Relaxed structures: SnGeTe2

One point defect at a time was put into SnGeTe2: Sn-on-Ge antisite (site 3 of 4); Te vacancy (site 6 of 8). The perfect cell has 48 atoms. Its lattice was held, and the atoms relaxed.

SnGeTe2 (Cm), relaxed in HSE06:
{"group": "Cm", "cell": {"a": 7.858, "b": 4.317, "c": 28.539, "beta": 93.36}, "sites": [["Ge", "2a", 0.1104, 0.5, 0.884], ["Ge", "2a", 0.1134, 0, 0.3692], ["Ge", "2a", 0.3555, 0, 0.1189], ["Ge", "2a", 0.4788, 0.5, 0.0014], ["Sn", "2a", 0.0039, 0.5, 0.4939], ["Sn", "2a", 0.2469, 0.5, 0.2443], ["Sn", "2a", 0.2573, 0, 0.759], ["Sn", "2a", 0.3855, 0.5, 0.6264], ["Te", "2a", 0.0928, 0, 0.1814], ["Te", "2a", 0.1025, 0.5, 0.6958], ["Te", "2a", 0.2182, 0.5, 0.0637], ["Te", "2a", 0.2255, 0, 0.5637], ["Te", "2a", 0.3453, 0, 0.9456], ["Te", "2a", 0.3458, 0.5, 0.4313], ["Te", "2a", 0.473, 0, 0.3141], ["Te", "2a", 0.4762, 0.5, 0.8281]]}

A neutral Sn-on-Ge antisite (site 3 of 4) in SnGeTe2 (Cm), 48-atom cell, relaxed in HSE06:
48
Lattice="3.9287 -6.4757 -0.0234 3.9287 6.4757 -0.0234 -1.5042 0 28.4994" pbc="T T T"
Ge 3.75 -2.16 0.001
Ge 7.683 0 -0.021
Ge 3.75 2.16 0.001
Te 1.607 -2.161 1.778
Te 5.536 0 1.758
Te 1.607 2.161 1.778
Ge 2.615 -4.327 3.343
Ge 2.598 0 3.332
Ge 2.615 4.327 3.343
Te 4.382 -2.148 5.108
Te 0.427 0 5.106
Te 4.382 2.148 5.108
Sn 1.561 -2.165 6.899
Sn 5.539 0 6.874
Sn 1.561 2.165 6.899
Te 3.212 -4.226 8.86
Te 3.292 0 8.894
Te 3.212 4.226 8.86
Ge 4.287 -2.148 10.479
Sn 0.45 0 10.544
Ge 4.287 2.148 10.479
Te 2.11 -2.191 12.317
Te 5.935 0 12.349
Te 2.11 2.191 12.317
Sn 3.237 -4.343 14.117
Sn 3.233 0 14.094
Sn 3.237 4.343 14.117
Te 4.851 -2.158 16.068
Te 0.913 0 16.103
Te 4.851 2.158 16.068
Sn 6.019 0 17.844
Sn 2.086 -2.16 17.872
Sn 2.086 2.16 17.872
Te 3.679 -4.316 19.824
Te 3.679 0 19.825
Te 3.679 4.316 19.824
Sn 4.803 -2.157 21.614
Sn 0.876 0 21.637
Sn 4.803 2.157 21.614
Te 2.487 -2.158 23.583
Te 6.416 0 23.559
Te 2.487 2.158 23.583
Ge 3.46 -4.317 25.167
Ge 3.459 0 25.166
Ge 3.46 4.317 25.167
Te 1.282 -4.317 26.924
Te 1.28 0 26.924
Te 1.282 4.317 26.924

A neutral Sn-on-Ge antisite (site 3 of 4) in SnGeTe2 (Cm), 48-atom cell, relaxed in PBEsol:
48
Lattice="3.7752 -6.4419 -0.0593 3.7752 6.4419 -0.0593 -1.7062 0 28.325" pbc="T T T"
Ge 7.463 0 -0.058
Ge 3.686 -2.147 0.004
Ge 3.686 2.147 0.004
Te 1.47 -2.147 1.728
Te 5.244 0 1.67
Te 1.47 2.147 1.728
Ge 2.553 -4.296 3.312
Ge 2.558 0 3.3
Ge 2.553 4.296 3.312
Te 4.085 -2.146 4.983
Te 0.302 0 5.007
Te 4.085 2.146 4.983
Sn 5.304 0 6.784
Sn 1.477 -2.135 6.851
Sn 1.477 2.135 6.851
Te 2.921 -4.213 8.747
Te 2.921 4.213 8.747
Te 3.033 0 8.766
Ge 4.124 -2.143 10.387
Ge 4.124 2.143 10.387
Sn 0.386 0 10.464
Te 5.496 0 12.134
Te 1.848 -2.206 12.171
Te 1.848 2.206 12.171
Sn 3.04 -4.326 13.994
Sn 3.004 0 13.99
Sn 3.04 4.326 13.994
Te 4.438 -2.148 15.873
Te 4.438 2.148 15.873
Te 0.66 0 15.973
Sn 5.654 0 17.694
Sn 1.889 -2.155 17.759
Sn 1.889 2.155 17.759
Te 3.286 -4.297 19.65
Te 3.281 0 19.651
Te 3.286 4.297 19.65
Sn 4.469 -2.147 21.47
Sn 0.694 0 21.535
Sn 4.469 2.147 21.47
Te 2.12 -2.147 23.424
Te 5.892 0 23.366
Te 2.12 2.147 23.424
Ge 3.191 -4.294 25.018
Ge 3.192 0 25.018
Ge 3.191 4.294 25.018
Te 0.937 -4.293 26.73
Te 0.937 0 26.733
Te 0.937 4.293 26.73

A neutral Sn-on-Ge antisite (site 3 of 4) in SnGeTe2 (Cm), 48-atom cell, relaxed in r2SCAN:
48
Lattice="3.9651 -6.4932 -0.0161 3.9651 6.4932 -0.0161 -1.4648 0 28.5371" pbc="T T T"
Ge 3.764 -2.165 0.004
Ge 7.733 0 -0.01
Ge 3.764 2.165 0.004
Te 1.629 -2.168 1.784
Te 5.594 0 1.77
Te 1.629 2.168 1.784
Ge 2.604 0 3.344
Ge 2.624 -4.34 3.352
Ge 2.624 4.34 3.352
Te 4.444 -2.152 5.134
Te 0.449 0 5.129
Te 4.444 2.152 5.134
Sn 1.588 -2.174 6.914
Sn 5.601 0 6.898
Sn 1.588 2.174 6.914
Te 3.275 -4.24 8.876
Te 3.343 0 8.914
Te 3.275 4.24 8.876
Ge 4.316 -2.153 10.503
Ge 4.316 2.153 10.503
Sn 0.468 0 10.566
Te 2.163 -2.191 12.348
Te 2.163 2.191 12.348
Te 6.032 0 12.391
Sn 3.289 -4.354 14.148
Sn 3.292 0 14.123
Sn 3.289 4.354 14.148
Te 4.943 -2.164 16.106
Te 0.968 0 16.127
Te 4.943 2.164 16.106
Sn 2.14 -2.165 17.901
Sn 6.111 0 17.882
Sn 2.14 2.165 17.901
Te 3.767 -4.327 19.857
Te 3.767 0 19.858
Te 3.767 4.327 19.857
Sn 4.89 -2.162 21.65
Sn 4.89 2.162 21.65
Sn 0.926 0 21.666
Te 2.565 -2.164 23.606
Te 6.53 0 23.59
Te 2.565 2.164 23.606
Ge 3.517 -4.329 25.203
Ge 3.516 0 25.203
Ge 3.517 4.329 25.203
Te 1.346 -4.329 26.96
Te 1.344 0 26.959
Te 1.346 4.329 26.96

A neutral Te vacancy (site 6 of 8) in SnGeTe2 (Cm), 48-atom cell, relaxed in HSE06:
47
Lattice="3.9287 -6.4757 -0.0234 3.9287 6.4757 -0.0234 -1.5042 0 28.4994" pbc="T T T"
Ge 7.646 0 -0.018
Ge 3.7 -2.218 0.057
Ge 3.7 2.218 0.057
Te 5.474 0 1.702
Te 1.556 -2.2 1.798
Te 1.556 2.2 1.798
Ge 2.532 -4.347 3.31
Ge 2.532 4.347 3.31
Ge 2.706 0 3.537
Te 4.298 -2.136 5.074
Te 0.406 0 5.128
Te 4.298 2.136 5.074
Sn 1.806 -1.807 6.948
Sn 1.806 1.807 6.948
Sn 4.72 0 7.047
Te 3.318 -4.375 8.909
Te 3.318 4.375 8.909
Ge 4.584 -2.538 10.537
Ge 0.316 0 10.499
Ge 4.584 2.538 10.537
Te 2.155 -2.203 12.196
Te 6.044 0 12.25
Te 2.155 2.203 12.196
Sn 3.291 -4.352 14.038
Sn 3.291 4.352 14.038
Sn 3.346 0 14.217
Te 4.87 -2.137 15.987
Te 4.87 2.137 15.987
Te 0.97 0 16.058
Sn 6.027 0 17.829
Sn 2.113 -2.156 17.896
Sn 2.113 2.156 17.896
Te 3.692 -4.324 19.79
Te 3.67 0 19.751
Te 3.692 4.324 19.79
Sn 4.788 -2.169 21.633
Sn 4.788 2.169 21.633
Sn 0.881 0 21.675
Te 6.41 0 23.535
Te 2.473 -2.174 23.555
Te 2.473 2.174 23.555
Ge 3.442 -4.347 25.201
Ge 3.405 0 25.204
Ge 3.442 4.347 25.201
Te 1.244 -4.344 26.898
Te 1.241 0 26.937
Te 1.244 4.344 26.898

A neutral Te vacancy (site 6 of 8) in SnGeTe2 (Cm), 48-atom cell, relaxed in PBEsol:
47
Lattice="3.7752 -6.4419 -0.0593 3.7752 6.4419 -0.0593 -1.7062 0 28.325" pbc="T T T"
Ge 7.468 0 0.02
Ge 3.691 -2.179 0.088
Ge 3.691 2.179 0.088
Te 5.228 0 1.697
Te 1.465 -2.146 1.781
Te 1.465 2.146 1.781
Ge 2.554 -4.303 3.357
Ge 2.554 4.303 3.357
Ge 2.573 0 3.561
Te 4.113 -2.187 5.049
Te 4.113 2.187 5.049
Te 0.199 0 5.093
Sn 1.657 -1.857 6.973
Sn 4.663 0 7.039
Sn 1.657 1.857 6.973
Te 2.938 -4.317 8.684
Te 2.938 4.317 8.684
Ge 4.26 -2.403 10.354
Ge 0.219 0 10.374
Ge 4.26 2.403 10.354
Te 5.545 0 11.941
Te 1.814 -2.129 11.978
Te 1.814 2.129 11.978
Sn 3.04 -4.314 13.886
Sn 3.04 4.314 13.886
Sn 3.084 0 13.995
Te 4.439 -2.15 15.758
Te 0.658 0 15.822
Te 4.439 2.15 15.758
Sn 1.902 -2.145 17.749
Sn 5.684 0 17.67
Sn 1.902 2.145 17.749
Te 3.288 -4.293 19.585
Te 3.289 0 19.571
Te 3.288 4.293 19.585
Sn 4.482 -2.146 21.497
Sn 4.482 2.146 21.497
Sn 0.718 0 21.561
Te 5.91 0 23.342
Te 2.124 -2.155 23.403
Te 2.124 2.155 23.403
Ge 3.209 -4.305 25.075
Ge 3.201 0 25.072
Ge 3.209 4.305 25.075
Te 0.935 -4.309 26.733
Te 0.935 4.309 26.733
Te 0.947 0 26.761

A neutral Te vacancy (site 6 of 8) in SnGeTe2 (Cm), 48-atom cell, relaxed in r2SCAN:
47
Lattice="3.9651 -6.4932 -0.0161 3.9651 6.4932 -0.0161 -1.4648 0 28.5371" pbc="T T T"
Ge 7.696 0 -0.005
Ge 3.716 -2.217 0.061
Ge 3.716 2.217 0.061
Te 5.535 0 1.724
Te 1.588 -2.202 1.815
Te 1.588 2.202 1.815
Ge 2.548 -4.362 3.334
Ge 2.548 4.362 3.334
Ge 2.714 0 3.537
Te 4.368 -2.143 5.122
Te 4.368 2.143 5.122
Te 0.438 0 5.152
Sn 1.834 -1.827 6.967
Sn 1.834 1.827 6.967
Sn 4.724 0 7.113
Te 3.379 -4.395 8.923
Te 3.379 4.395 8.923
Ge 0.337 0 10.502
Ge 4.617 -2.555 10.558
Ge 4.617 2.555 10.558
Te 2.21 -2.22 12.217
Te 2.21 2.22 12.217
Te 6.146 0 12.291
Sn 3.342 -4.367 14.068
Sn 3.342 4.367 14.068
Sn 3.396 0 14.211
Te 4.96 -2.138 16.017
Te 4.96 2.138 16.017
Te 1.031 0 16.077
Sn 2.163 -2.166 17.915
Sn 6.117 0 17.857
Sn 2.163 2.166 17.915
Te 3.782 -4.334 19.82
Te 3.757 0 19.78
Te 3.782 4.334 19.82
Sn 4.873 -2.171 21.663
Sn 0.93 0 21.697
Sn 4.873 2.171 21.663
Te 2.551 -2.178 23.58
Te 6.525 0 23.568
Te 2.551 2.178 23.58
Ge 3.496 -4.354 25.236
Ge 3.465 0 25.241
Ge 3.496 4.354 25.236
Te 1.31 -4.353 26.939
Te 1.31 4.353 26.939
Te 1.309 0 26.979
